Relaxed structures from a DFT study of As on N's site in Si3N4 (P31c)

They can include metastable forms and reference structures, such as a clean host or a free molecule. Learned potentials proposed many of the starting structures, and made any amorphous part.

A periodic cell (AsN47Si36, charge -1, net moment 1 μB), relaxed in HSE06:
84
Lattice="3.8763 -6.7139 5.6197 -7.7525 0 5.6197 -3.8763 -6.7139 -5.6197" pbc="T T T"
N -3.768 -6.709 -4.057
N -2.564 -8.845 -2.685
N -6.314 -6.622 -2.597
N -2.538 -4.601 -2.612
Si -3.862 -8.266 -1.647
N -1.483 -11.203 -1.371
N -8.75 -6.391 -1.292
N -1.007 -6.414 -1.278
N -5.581 -4.332 -1.274
N -1.132 -2.614 -1.31
N -3.9 -6.584 -1.214
Si -5.517 -6.045 -1.174
Si -2.531 -5.58 -1.182
Si -2.301 -2.88 -0.052
Si -1.16 -10.123 -0.044
Si -6.216 -9.601 -0.027
Si -0.209 -7.268 0.008
Si -7.941 -7.248 -0.025
Si -5.209 -3.229 -0.009
As -3.111 -9.246 0.246
N -6.309 -6.711 0.204
N -2.661 -4.564 0.188
N -5.664 -9.012 1.544
N -8.73 -6.991 1.501
N -0.992 -6.974 1.545
N -5.005 -4.065 1.511
N -1.694 -2.373 1.466
Si 0.4 -11.748 1.643
N -1.052 -10.841 1.564
Si -10.235 -7.843 1.567
Si -5.507 -7.284 1.631
Si -3.56 -5.009 1.609
Si -2.527 -7.762 1.748
N -3.891 -6.682 1.684
Si -1.499 -0.664 1.769
N -3.852 -11.14 2.53
N -7.703 -4.477 2.488
N 0.043 -4.461 2.562
Si -1.387 -3.482 2.749
Si -4.065 -12.827 2.8
Si -2.259 -10.487 2.783
Si -5.22 -10.13 2.8
Si -7.954 -6.159 2.808
Si -0.175 -6.147 2.839
Si -6.139 -3.825 2.793
Si 1.635 -3.819 2.816
Si -9.04 -3.434 2.788
N -6.467 -11.318 3.007
N -6.315 -6.687 3.029
N 1.447 -6.727 3.037
N -2.601 -4.684 2.981
N -6.504 -2.143 3.016
N -2.562 -8.795 3.128
N -1.396 -2.593 4.2
N -4.998 -9.31 4.33
N -5.527 -4.408 4.32
Si -6.407 -12.305 4.432
N -0.98 -6.389 4.37
Si -5.482 -6.14 4.447
Si -2.528 -5.599 4.449
Si -7.402 -1.719 4.431
Si -3.525 -8.407 4.489
N -3.851 -6.714 4.477
Si 2.308 -6.197 4.459
N -7.686 -8.941 5.305
N 0.014 -8.922 5.282
N -3.897 -2.223 5.312
Si -6.12 -9.582 5.61
Si -0.143 -7.239 5.644
Si -5.208 -3.288 5.602
N -6.518 -11.264 5.805
N -6.309 -6.733 5.837
N -2.674 -4.574 5.82
N -6.48 -2.14 5.795
N -2.615 -8.812 5.879
N 1.514 -6.771 5.874
N -5.502 -9.022 7.136
N -5.023 -4.119 7.12
N -0.992 -6.99 7.155
Si -2.519 -7.814 7.277
Si -5.479 -7.287 7.26
N -3.849 -6.709 7.275
Si -3.547 -5.01 7.254
N -3.812 -6.746 10.053

A periodic cell (AsN47Si36, charge -2), relaxed in HSE06:
84
Lattice="3.8763 -6.7139 5.6197 -7.7525 0 5.6197 -3.8763 -6.7139 -5.6197" pbc="T T T"
N -3.735 -6.687 -4.098
Si -5.253 -7.503 -3.625
N -2.524 -8.829 -2.67
N -6.335 -6.596 -2.57
N -2.554 -4.59 -2.61
Si -3.985 -8.224 -1.791
N -1.5 -11.201 -1.353
N -8.763 -6.386 -1.287
N -1.02 -6.399 -1.271
N -5.622 -4.308 -1.266
N -1.148 -2.611 -1.297
N -3.927 -6.557 -1.188
Si -5.537 -6.017 -1.155
Si -2.557 -5.578 -1.181
Si -1.206 -10.102 -0.036
Si -6.234 -9.624 -0.003
Si -0.238 -7.265 0.019
Si -7.944 -7.242 -0.024
Si -5.232 -3.214 -0.004
Si -2.338 -2.869 -0.048
As -3.119 -9.165 0.201
N -6.322 -6.698 0.221
N -2.691 -4.56 0.183
N -8.716 -6.984 1.504
N -5.023 -4.054 1.518
N -1.773 -2.421 1.481
Si 0.387 -11.74 1.638
N -1.065 -10.823 1.569
N -5.693 -9.012 1.561
Si -10.22 -7.832 1.579
Si -5.524 -7.285 1.64
N -1.002 -6.961 1.563
Si -3.58 -5.007 1.608
Si -2.542 -7.752 1.745
N -3.916 -6.677 1.701
N -3.877 -11.131 2.519
N -7.715 -4.469 2.497
N 0.035 -4.455 2.571
Si -4.07 -12.823 2.8
Si -2.284 -10.478 2.774
Si -5.24 -10.128 2.808
Si -7.964 -6.152 2.818
Si -6.152 -3.817 2.804
Si 1.623 -3.799 2.839
Si -1.418 -3.508 2.765
Si -9.056 -3.429 2.8
Si -0.185 -6.137 2.859
N -6.487 -11.315 3.019
N -6.328 -6.684 3.042
N 1.434 -6.721 3.05
N -2.624 -4.716 2.987
N -6.521 -2.138 3.027
N -2.586 -8.787 3.127
N -5.017 -9.306 4.337
N -5.542 -4.405 4.332
N -1.403 -2.69 4.253
Si -6.423 -12.304 4.445
N -0.992 -6.385 4.389
Si -7.421 -1.709 4.445
Si -3.543 -8.405 4.493
N -3.872 -6.717 4.493
Si 2.283 -6.201 4.501
Si -5.499 -6.139 4.46
Si -2.542 -5.609 4.464
N -7.704 -8.937 5.318
N -0.019 -8.914 5.268
N -3.909 -2.224 5.327
Si -6.139 -9.573 5.619
Si -5.224 -3.286 5.618
Si -0.123 -7.227 5.663
N -6.517 -11.252 5.81
N -6.33 -6.732 5.847
N -2.71 -4.591 5.841
N -6.49 -2.134 5.803
N -2.644 -8.809 5.891
N 1.511 -6.785 5.895
N -5.519 -9.017 7.146
N -5.045 -4.123 7.133
N -1.009 -6.991 7.165
Si -2.534 -7.809 7.285
Si -5.501 -7.282 7.275
N -3.87 -6.712 7.287
Si -3.574 -5.016 7.274
N -3.827 -6.739 10.048

A periodic cell (AsN47Si36, charge -3, net moment 1 μB), relaxed in HSE06:
84
Lattice="3.8763 -6.7139 5.6197 -7.7525 0 5.6197 -3.8763 -6.7139 -5.6197" pbc="T T T"
N -3.848 -6.729 -3.997
N -2.629 -8.803 -2.552
N -6.336 -6.635 -2.633
N -2.551 -4.617 -2.594
N -5.294 -9.037 -1.452
N -1.419 -11.14 -1.329
N -8.801 -6.463 -1.271
N -0.992 -6.383 -1.278
N -5.559 -4.371 -1.264
N -1.135 -2.626 -1.285
N -3.887 -6.651 -1.238
Si -5.5 -6.113 -1.191
Si -2.542 -5.605 -1.165
Si -3.558 -8.41 -1.04
Si -6.131 -9.602 -0.01
Si -7.966 -7.285 0.007
Si -0.268 -7.289 0.032
Si -5.212 -3.26 -0.002
Si -2.298 -2.884 -0.016
Si -1.413 -9.94 0.115
N -6.339 -6.714 0.201
N -2.66 -4.566 0.205
As -3.648 -10.284 0.263
Si -2.551 -8.031 1.323
N -8.771 -7.003 1.534
N -1.023 -6.949 1.539
N -5.003 -4.081 1.531
N -1.668 -2.299 1.482
N -1.053 -10.852 1.616
N -5.782 -8.991 1.638
Si -5.508 -7.279 1.633
N -3.884 -6.742 1.622
Si -3.542 -5.066 1.626
Si -1.613 -0.563 1.632
Si 0.376 -11.75 1.656
Si -10.293 -7.851 1.665
N -7.719 -4.459 2.475
N 0.01 -4.412 2.633
N -3.903 -11.173 2.701
Si -4.109 -12.862 2.841
Si -2.287 -10.499 2.793
Si -7.967 -6.143 2.811
Si -0.239 -6.125 2.815
Si -6.147 -3.828 2.806
Si -9.066 -3.437 2.804
Si -1.378 -3.367 2.827
Si -5.266 -10.114 2.859
Si 1.611 -3.78 2.918
N -6.486 -11.342 3.023
N -2.647 -8.823 2.994
N 1.419 -6.67 3.03
N -6.32 -6.635 3.016
N -2.613 -4.605 3.003
N -6.526 -2.138 3.015
N -1.047 -6.42 4.346
N -5.035 -9.288 4.371
Si -3.53 -8.396 4.399
N -3.882 -6.705 4.448
Si 2.297 -6.112 4.43
Si -2.571 -5.587 4.435
N -5.566 -4.393 4.352
Si -6.434 -12.314 4.46
Si -5.511 -6.134 4.457
Si -7.408 -1.719 4.459
N -7.733 -8.961 5.325
N 0.012 -8.929 5.313
N -3.885 -2.246 5.34
Si -6.179 -9.593 5.635
Si -0.206 -7.232 5.615
Si -5.205 -3.283 5.647
N -6.476 -11.301 5.849
N -2.614 -8.805 5.826
N -6.333 -6.744 5.831
N 1.452 -6.735 5.809
N -2.781 -4.571 5.803
N -6.494 -2.129 5.848
N -5.551 -9.018 7.168
N -1.023 -6.992 7.153
N -5.066 -4.092 7.182
Si -2.558 -7.821 7.251
Si -5.524 -7.278 7.262
N -3.883 -6.709 7.275
Si -3.591 -4.995 7.27
N -3.847 -6.75 10.079

A periodic cell (AsN47Si36, charge -4), relaxed in HSE06:
84
Lattice="3.8763 -6.7139 5.6197 -7.7525 0 5.6197 -3.8763 -6.7139 -5.6197" pbc="T T T"
N -3.836 -6.735 -4.002
N -6.335 -6.615 -2.646
N -2.544 -4.608 -2.596
N -2.627 -8.801 -2.525
N -5.291 -8.974 -1.469
N -1.404 -11.14 -1.322
N -3.891 -6.621 -1.261
N -8.801 -6.487 -1.268
N -1.001 -6.384 -1.274
N -5.573 -4.351 -1.274
N -1.123 -2.623 -1.281
Si -5.493 -6.097 -1.197
Si -2.553 -5.594 -1.164
Si -3.585 -8.435 -0.957
Si -6.001 -9.646 0.021
Si -7.945 -7.308 0.012
Si -0.252 -7.291 0.027
Si -5.215 -3.248 -0.016
Si -2.295 -2.867 -0.014
Si -1.457 -9.927 0.134
As -3.717 -10.541 0.177
N -6.336 -6.69 0.203
N -2.658 -4.548 0.205
Si -2.629 -8.074 1.235
N -8.763 -7.005 1.538
N -1.045 -6.958 1.506
N -5.002 -4.047 1.529
N -1.661 -2.3 1.486
N -1.056 -10.865 1.617
Si -5.503 -7.255 1.635
Si -3.542 -5.037 1.634
Si -1.602 -0.567 1.637
Si 0.375 -11.753 1.658
N -5.769 -8.963 1.672
Si -10.282 -7.86 1.684
N -3.899 -6.688 1.656
N -7.716 -4.454 2.482
N 0.007 -4.415 2.622
N -3.924 -11.179 2.741
Si -4.113 -12.865 2.844
Si -2.31 -10.505 2.765
Si -7.971 -6.14 2.816
Si -0.261 -6.134 2.787
Si -6.141 -3.821 2.808
Si -9.061 -3.43 2.807
Si -1.365 -3.348 2.845
Si -5.264 -10.101 2.871
N -2.709 -8.833 2.936
Si 1.604 -3.774 2.941
N -6.485 -11.341 3.028
N 1.409 -6.669 3.025
N -6.326 -6.62 3.025
N -2.609 -4.581 3.014
N -6.526 -2.132 3.01
N -1.07 -6.454 4.317
N -5.038 -9.283 4.388
Si -3.538 -8.392 4.376
N -3.887 -6.704 4.448
Si 2.296 -6.111 4.429
Si -2.576 -5.585 4.433
N -5.556 -4.381 4.354
Si -6.427 -12.318 4.462
Si -5.508 -6.122 4.455
Si -7.392 -1.716 4.466
N -7.73 -8.964 5.33
N 0.013 -8.918 5.306
N -3.824 -2.263 5.37
Si -6.185 -9.596 5.64
Si -0.2 -7.214 5.603
Si -5.159 -3.279 5.658
N -2.615 -8.79 5.806
N 1.477 -6.783 5.793
N -6.329 -6.735 5.831
N -2.81 -4.592 5.809
N -6.464 -2.125 5.847
N -6.466 -11.307 5.855
N -1.021 -6.992 7.146
N -5.55 -9.015 7.171
Si -2.557 -7.818 7.241
N -5.07 -4.091 7.196
Si -5.525 -7.276 7.264
N -3.886 -6.713 7.283
Si -3.598 -4.996 7.281
N -3.843 -6.749 10.076

A periodic cell (AsN47Si36, charge +4), relaxed in DD-RSH-CAM:
84
Lattice="3.8763 -6.7139 5.6197 -7.7525 0 5.6197 -3.8763 -6.7139 -5.6197" pbc="T T T"
N -3.878 -6.734 -3.946
N -2.644 -8.838 -2.582
N -6.321 -6.635 -2.603
N -2.583 -4.606 -2.591
Si -3.661 -8.313 -1.352
N -1.644 -11.158 -1.285
N -5.081 -9.286 -1.311
N -1.022 -6.412 -1.281
N -8.757 -6.28 -1.268
N -1.165 -2.601 -1.277
Si -5.524 -6.1 -1.158
N -5.571 -4.378 -1.236
N -3.872 -6.668 -1.144
Si -2.517 -5.562 -1.149
Si -0.758 -10.379 -0.069
Si -6.317 -9.576 -0.076
Si -7.996 -7.212 0.002
Si -0.212 -7.23 -0.014
Si -5.218 -3.249 0.044
Si -2.306 -2.867 -0.007
N -6.318 -6.778 0.199
N -2.668 -4.554 0.216
As -3.819 -10.302 0.455
N -5.376 -9.11 1.407
N -8.804 -6.969 1.514
N -1.013 -7.012 1.525
N -5.04 -4.097 1.543
N -1.689 -2.306 1.535
N -1.135 -10.823 1.567
Si -10.3 -7.831 1.618
Si -5.472 -7.267 1.61
N -3.847 -6.699 1.632
Si -3.564 -4.963 1.628
Si -1.642 -0.577 1.633
Si 0.32 -11.777 1.739
Si -2.507 -7.657 1.913
N -3.828 -11.086 2.449
N -7.736 -4.477 2.519
N 0.022 -4.469 2.556
Si -1.353 -3.471 2.749
Si -4.085 -12.865 2.797
Si -7.967 -6.156 2.801
Si -0.195 -6.151 2.836
Si -6.177 -3.813 2.82
Si 1.595 -3.822 2.82
Si -9.065 -3.43 2.827
Si -2.203 -10.489 2.874
Si -5.262 -10.139 2.874
N -6.51 -11.29 3
N -6.322 -6.74 2.995
N 1.423 -6.701 3.013
N -2.614 -4.615 3.008
N -6.543 -2.129 3.037
N -2.638 -8.828 3.086
N -1.046 -6.42 4.331
N -5.567 -4.412 4.341
Si -6.466 -12.304 4.406
N -5.022 -9.329 4.358
N -3.875 -6.717 4.438
Si 2.246 -6.207 4.434
Si -5.507 -6.141 4.432
Si -2.569 -5.59 4.44
Si -3.553 -8.398 4.522
Si -7.439 -1.713 4.455
N -7.76 -8.904 5.304
N -0.004 -8.942 5.337
N -3.951 -2.19 5.318
Si -6.154 -9.487 5.644
Si -0.236 -7.268 5.624
Si -5.276 -3.284 5.62
N -6.824 -11.186 5.756
N -6.312 -6.777 5.816
N 1.413 -6.737 5.833
N -2.724 -4.542 5.793
N -6.525 -2.114 5.846
N -2.612 -8.803 5.869
N -5.534 -9.024 7.162
N -1.032 -6.965 7.154
Si -3.584 -5.003 7.233
N -5.04 -4.078 7.157
Si -2.553 -7.815 7.29
Si -5.489 -7.284 7.26
N -3.869 -6.695 7.265
N -3.866 -6.724 10.074

A periodic cell (AsN47Si36, charge +3, net moment 1 μB), relaxed in DD-RSH-CAM:
84
Lattice="3.8763 -6.7139 5.6197 -7.7525 0 5.6197 -3.8763 -6.7139 -5.6197" pbc="T T T"
N -3.883 -6.745 -3.954
N -2.667 -8.848 -2.606
N -6.325 -6.663 -2.591
N -2.57 -4.618 -2.59
N -5.188 -9.226 -1.407
Si -3.718 -8.298 -1.405
N -1.62 -11.164 -1.293
N -8.794 -6.357 -1.251
N -1.031 -6.423 -1.272
N -1.171 -2.608 -1.287
N -3.887 -6.648 -1.176
Si -5.531 -6.097 -1.157
N -5.549 -4.383 -1.233
Si -2.527 -5.568 -1.144
Si -0.738 -10.415 -0.059
Si -6.281 -9.593 -0.09
Si -8 -7.234 0.019
Si -0.228 -7.246 0.001
Si -5.221 -3.255 0.042
Si -2.32 -2.869 -0.019
N -6.331 -6.766 0.207
N -2.673 -4.555 0.217
As -3.554 -9.711 0.485
N -5.292 -9.083 1.386
N -8.811 -6.979 1.528
N -1.041 -7.033 1.523
N -5.039 -4.099 1.547
N -1.689 -2.312 1.506
N -1.127 -10.841 1.582
Si -10.307 -7.843 1.609
Si -5.473 -7.243 1.615
Si -3.566 -4.982 1.635
Si -1.654 -0.583 1.633
N -3.858 -6.69 1.655
Si 0.319 -11.787 1.752
Si -2.552 -7.779 1.797
N -7.735 -4.485 2.517
N -3.843 -11.167 2.596
N 0.006 -4.479 2.563
Si -1.375 -3.475 2.729
Si -4.093 -12.875 2.828
Si -7.977 -6.162 2.813
Si -0.229 -6.171 2.832
Si -6.175 -3.822 2.821
Si 1.582 -3.836 2.826
Si -9.064 -3.436 2.819
Si -2.249 -10.526 2.88
Si -5.209 -10.18 2.876
N -6.509 -11.289 3.004
N -6.334 -6.741 3.003
N 1.404 -6.707 3.01
N -2.619 -4.625 3.009
N -6.55 -2.141 3.039
N -2.632 -8.841 3.118
N -1.046 -6.42 4.347
N -5.567 -4.418 4.345
Si -6.472 -12.324 4.403
N -5.038 -9.309 4.352
Si -5.509 -6.15 4.439
Si 2.229 -6.209 4.43
Si -2.566 -5.596 4.443
Si -3.552 -8.399 4.522
N -3.879 -6.715 4.457
Si -7.445 -1.72 4.453
N -7.771 -8.922 5.308
N -0.013 -8.939 5.334
N -3.933 -2.213 5.374
Si -6.156 -9.49 5.635
Si -0.241 -7.263 5.636
Si -5.269 -3.296 5.629
N -6.815 -11.204 5.761
N -6.325 -6.787 5.819
N 1.41 -6.742 5.831
N -2.693 -4.548 5.805
N -6.522 -2.126 5.837
N -2.624 -8.817 5.881
N -5.538 -9.029 7.158
N -1.034 -6.984 7.171
Si -3.577 -5.007 7.238
N -5.051 -4.099 7.159
Si -2.556 -7.823 7.294
Si -5.496 -7.286 7.262
N -3.874 -6.7 7.273
N -3.882 -6.733 10.073

A periodic cell (AsN47Si36, charge +2), relaxed in DD-RSH-CAM:
84
Lattice="3.8763 -6.7139 5.6197 -7.7525 0 5.6197 -3.8763 -6.7139 -5.6197" pbc="T T T"
N -3.88 -6.757 -3.974
N -2.678 -8.848 -2.611
N -6.328 -6.664 -2.605
N -2.55 -4.631 -2.595
N -5.263 -9.203 -1.481
Si -3.761 -8.339 -1.388
N -1.588 -11.182 -1.315
N -1.03 -6.425 -1.264
N -1.171 -2.608 -1.299
N -3.901 -6.65 -1.216
N -8.797 -6.368 -1.25
Si -5.529 -6.095 -1.174
N -5.559 -4.379 -1.238
Si -2.542 -5.587 -1.149
Si -6.24 -9.589 -0.122
Si -0.767 -10.432 -0.038
Si -7.995 -7.239 0.023
Si -0.24 -7.248 0.019
Si -5.232 -3.252 0.032
Si -2.33 -2.872 -0.039
N -6.331 -6.752 0.203
N -2.687 -4.556 0.202
As -3.386 -9.457 0.498
N -5.24 -9.063 1.36
N -8.813 -6.979 1.531
N -1.033 -7.007 1.544
N -5.038 -4.084 1.543
N -1.692 -2.316 1.47
N -1.1 -10.867 1.605
Si -10.309 -7.856 1.613
Si -5.461 -7.237 1.606
Si -3.571 -4.978 1.631
Si -1.655 -0.589 1.624
N -3.861 -6.666 1.686
Si 0.332 -11.805 1.755
Si -2.542 -7.772 1.835
N -7.727 -4.489 2.516
N -3.84 -11.178 2.605
N 0.003 -4.464 2.565
Si -1.395 -3.456 2.724
Si -4.09 -12.868 2.83
Si -5.184 -10.175 2.846
Si -7.978 -6.167 2.819
Si -0.225 -6.15 2.835
Si -6.169 -3.821 2.821
Si 1.579 -3.826 2.832
Si -9.058 -3.442 2.81
Si -2.26 -10.511 2.868
N -6.496 -11.285 2.993
N -6.334 -6.745 3
N 1.405 -6.707 3.005
N -2.62 -4.632 2.998
N -6.544 -2.142 3.045
N -2.606 -8.825 3.181
N -5.049 -9.306 4.344
N -1.042 -6.407 4.35
N -5.562 -4.419 4.345
Si -6.469 -12.319 4.397
Si -5.509 -6.154 4.435
Si 2.238 -6.212 4.42
Si -2.567 -5.59 4.439
Si -3.553 -8.402 4.541
N -3.879 -6.714 4.474
Si -7.442 -1.724 4.456
N -7.797 -8.93 5.332
N -0.023 -8.934 5.32
N -3.917 -2.217 5.402
Si -6.171 -9.495 5.625
Si -0.24 -7.256 5.633
Si -5.253 -3.295 5.633
N -6.814 -11.209 5.759
N -6.328 -6.794 5.814
N 1.412 -6.743 5.819
N -2.691 -4.543 5.8
N -6.514 -2.132 5.832
N -2.638 -8.824 5.908
N -5.54 -9.034 7.15
N -1.031 -6.986 7.173
Si -3.572 -5 7.233
N -5.053 -4.105 7.159
Si -2.553 -7.821 7.303
Si -5.498 -7.288 7.258
N -3.873 -6.698 7.276
N -3.875 -6.739 10.067

A periodic cell (AsN47Si36, charge +1, net moment 1 μB), relaxed in DD-RSH-CAM:
84
Lattice="3.8763 -6.7139 5.6197 -7.7525 0 5.6197 -3.8763 -6.7139 -5.6197" pbc="T T T"
N -3.865 -6.763 -3.984
N -2.681 -8.852 -2.656
N -6.325 -6.643 -2.617
N -2.549 -4.638 -2.595
N -1.52 -11.215 -1.371
N -5.224 -9.232 -1.434
Si -3.766 -8.321 -1.449
N -8.77 -6.358 -1.274
N -1.038 -6.439 -1.257
N -1.167 -2.615 -1.292
N -3.911 -6.645 -1.223
Si -5.538 -6.086 -1.171
Si -2.545 -5.588 -1.154
N -5.581 -4.37 -1.234
Si -1.033 -10.289 -0.004
Si -6.226 -9.566 -0.05
Si -0.227 -7.264 0.028
Si -7.981 -7.24 -0.002
Si -5.234 -3.243 0.028
Si -2.324 -2.874 -0.029
N -6.329 -6.74 0.204
N -2.694 -4.559 0.205
As -2.998 -9.251 0.357
N -5.518 -9.02 1.487
N -8.793 -6.991 1.519
N -5.039 -4.071 1.54
N -1.695 -2.313 1.488
N -1.078 -10.901 1.627
Si -10.293 -7.855 1.582
Si -5.509 -7.269 1.635
N -1.021 -6.973 1.559
Si -3.584 -4.98 1.635
Si -1.642 -0.575 1.618
Si 0.366 -11.8 1.704
N -3.896 -6.662 1.702
Si -2.537 -7.705 1.884
N -3.842 -11.138 2.515
N -7.733 -4.487 2.521
N 0.014 -4.458 2.568
Si -1.391 -3.458 2.746
Si -4.09 -12.833 2.805
Si -5.216 -10.139 2.811
Si -7.986 -6.166 2.825
Si -0.2 -6.139 2.842
Si -6.172 -3.826 2.817
Si 1.602 -3.834 2.815
Si -9.065 -3.444 2.81
Si -2.26 -10.511 2.858
N -6.477 -11.311 2.996
N -6.344 -6.706 3.024
N 1.417 -6.722 3.007
N -2.619 -4.635 2.998
N -6.542 -2.146 3.032
N -2.604 -8.819 3.175
N -1.034 -6.399 4.35
N -5.553 -4.412 4.337
Si -6.449 -12.308 4.418
N -5.038 -9.329 4.35
Si 2.278 -6.211 4.406
Si -5.509 -6.144 4.444
Si -7.431 -1.729 4.445
Si -3.567 -8.412 4.537
N -3.876 -6.714 4.477
Si -2.566 -5.582 4.45
N -0.016 -8.932 5.318
N -3.911 -2.211 5.336
N -7.754 -8.947 5.351
Si -6.167 -9.576 5.632
Si -0.227 -7.252 5.626
Si -5.227 -3.286 5.611
N -6.696 -11.257 5.792
N -6.328 -6.765 5.827
N 1.428 -6.741 5.806
N -2.685 -4.54 5.807
N -6.5 -2.138 5.812
N -2.633 -8.814 5.901
N -5.533 -9.04 7.149
N -5.037 -4.096 7.138
N -1.023 -6.983 7.16
Si -3.561 -4.999 7.244
Si -2.548 -7.815 7.297
Si -5.495 -7.299 7.25
N -3.871 -6.699 7.274
N -3.848 -6.754 10.067

A periodic cell (AsN47Si36), relaxed in DD-RSH-CAM:
84
Lattice="3.8763 -6.7139 5.6197 -7.7525 0 5.6197 -3.8763 -6.7139 -5.6197" pbc="T T T"
N -3.862 -6.747 -3.995
N -2.691 -8.852 -2.673
N -6.323 -6.641 -2.621
N -2.553 -4.632 -2.596
N -1.504 -11.192 -1.376
N -5.239 -9.202 -1.439
Si -3.721 -8.34 -1.398
N -8.779 -6.4 -1.275
N -1.033 -6.438 -1.26
N -1.163 -2.617 -1.29
N -3.902 -6.649 -1.229
Si -5.527 -6.092 -1.177
Si -2.546 -5.591 -1.161
N -5.565 -4.372 -1.247
Si -1.127 -10.169 -0.018
Si -6.223 -9.562 -0.037
Si -7.978 -7.253 -0.003
Si -0.222 -7.278 0.024
Si -5.229 -3.247 0.018
Si -2.32 -2.878 -0.026
N -6.328 -6.742 0.201
N -2.691 -4.564 0.204
As -3.109 -9.375 0.388
N -5.658 -9.014 1.55
N -8.784 -7.003 1.523
N -5.035 -4.076 1.535
N -1.69 -2.308 1.484
N -1.07 -10.874 1.6
Si -10.298 -7.849 1.582
Si -5.523 -7.284 1.644
N -1.021 -6.985 1.551
Si -3.581 -5.002 1.633
Si -1.635 -0.568 1.618
Si 0.37 -11.778 1.678
N -3.898 -6.685 1.692
Si -2.543 -7.769 1.806
N -7.734 -4.485 2.518
N -3.862 -11.152 2.59
N 0.007 -4.456 2.572
Si -4.093 -12.838 2.82
Si -2.267 -10.508 2.838
Si -5.235 -10.136 2.824
Si -7.984 -6.166 2.824
Si -0.209 -6.143 2.833
Si -6.171 -3.829 2.812
Si 1.599 -3.827 2.814
Si -9.068 -3.443 2.81
Si -1.393 -3.441 2.759
N -6.481 -11.325 3.01
N -6.339 -6.681 3.028
N 1.419 -6.708 3.01
N -2.619 -4.633 2.995
N -6.543 -2.147 3.027
N -2.58 -8.812 3.173
N -5.554 -4.407 4.336
Si -6.437 -12.314 4.434
N -5.024 -9.316 4.355
N -1.029 -6.395 4.352
Si 2.282 -6.182 4.41
Si -5.506 -6.138 4.449
Si -2.561 -5.58 4.448
Si -7.432 -1.723 4.442
Si -3.551 -8.407 4.519
N -3.873 -6.708 4.478
N -7.706 -8.953 5.337
N -0.009 -8.93 5.321
N -3.914 -2.219 5.316
Si -6.142 -9.596 5.635
Si -0.22 -7.246 5.627
Si -5.227 -3.281 5.609
N -6.588 -11.282 5.817
N -6.327 -6.748 5.833
N 1.432 -6.732 5.806
N -2.682 -4.542 5.809
N -6.501 -2.133 5.807
N -2.626 -8.814 5.895
N -5.037 -4.094 7.134
N -5.526 -9.032 7.156
N -1.019 -6.985 7.161
Si -3.558 -4.995 7.25
Si -2.546 -7.815 7.291
Si -5.495 -7.292 7.252
N -3.869 -6.698 7.273
N -3.85 -6.749 10.069

A periodic cell (AsN47Si36, charge -1, net moment 1 μB), relaxed in DD-RSH-CAM:
84
Lattice="3.8763 -6.7139 5.6197 -7.7525 0 5.6197 -3.8763 -6.7139 -5.6197" pbc="T T T"
N -3.769 -6.711 -4.06
N -2.583 -8.848 -2.701
N -6.313 -6.613 -2.604
N -2.531 -4.61 -2.617
Si -3.869 -8.263 -1.654
N -1.485 -11.203 -1.369
N -8.749 -6.392 -1.289
N -1.006 -6.416 -1.274
N -5.581 -4.329 -1.271
N -1.133 -2.614 -1.306
N -3.903 -6.581 -1.224
Si -5.517 -6.043 -1.178
Si -2.533 -5.582 -1.183
Si -1.151 -10.131 -0.04
Si -6.215 -9.601 -0.026
Si -0.21 -7.273 0.014
Si -7.94 -7.249 -0.021
Si -5.209 -3.228 -0.005
Si -2.303 -2.879 -0.046
As -3.096 -9.229 0.241
N -6.306 -6.72 0.196
N -2.672 -4.562 0.182
N -5.658 -9.013 1.544
N -8.729 -6.991 1.503
N -5.01 -4.064 1.514
N -1.693 -2.375 1.47
Si 0.4 -11.752 1.643
N -1.051 -10.845 1.568
Si -10.235 -7.841 1.56
Si -5.505 -7.284 1.628
N -0.988 -6.972 1.552
Si -3.564 -5.006 1.608
N -3.892 -6.677 1.685
Si -2.526 -7.752 1.758
Si -1.501 -0.664 1.765
N -3.851 -11.139 2.54
N -7.704 -4.477 2.503
N 0.043 -4.461 2.574
Si -4.065 -12.825 2.803
Si -2.261 -10.487 2.787
Si -5.218 -10.131 2.802
Si -7.954 -6.159 2.813
Si -0.172 -6.144 2.843
Si -6.141 -3.825 2.797
Si 1.632 -3.819 2.817
Si -1.387 -3.485 2.753
Si -9.04 -3.436 2.794
N -6.461 -11.324 3
N -6.312 -6.678 3.022
N 1.452 -6.718 3.029
N -2.597 -4.689 2.976
N -6.515 -2.145 3.009
N -2.574 -8.797 3.126
N -1.395 -2.598 4.201
N -5 -9.313 4.334
N -5.527 -4.407 4.323
Si -6.407 -12.307 4.429
N -0.98 -6.391 4.37
Si -5.481 -6.14 4.444
Si -2.529 -5.6 4.447
Si -7.403 -1.717 4.427
Si -3.527 -8.407 4.49
N -3.852 -6.714 4.473
Si 2.311 -6.196 4.454
N -7.683 -8.945 5.321
N 0.013 -8.923 5.297
N -3.894 -2.223 5.325
Si -6.119 -9.584 5.615
Si -0.144 -7.241 5.646
Si -5.205 -3.286 5.605
N -6.53 -11.264 5.8
N -6.307 -6.744 5.83
N -2.683 -4.572 5.814
N -6.47 -2.13 5.784
N -2.608 -8.804 5.874
N 1.515 -6.781 5.864
N -5.501 -9.025 7.14
N -5.023 -4.117 7.123
N -0.991 -6.989 7.157
Si -2.519 -7.813 7.274
Si -5.478 -7.289 7.256
N -3.849 -6.709 7.27
Si -3.548 -5.01 7.251
N -3.812 -6.746 10.048
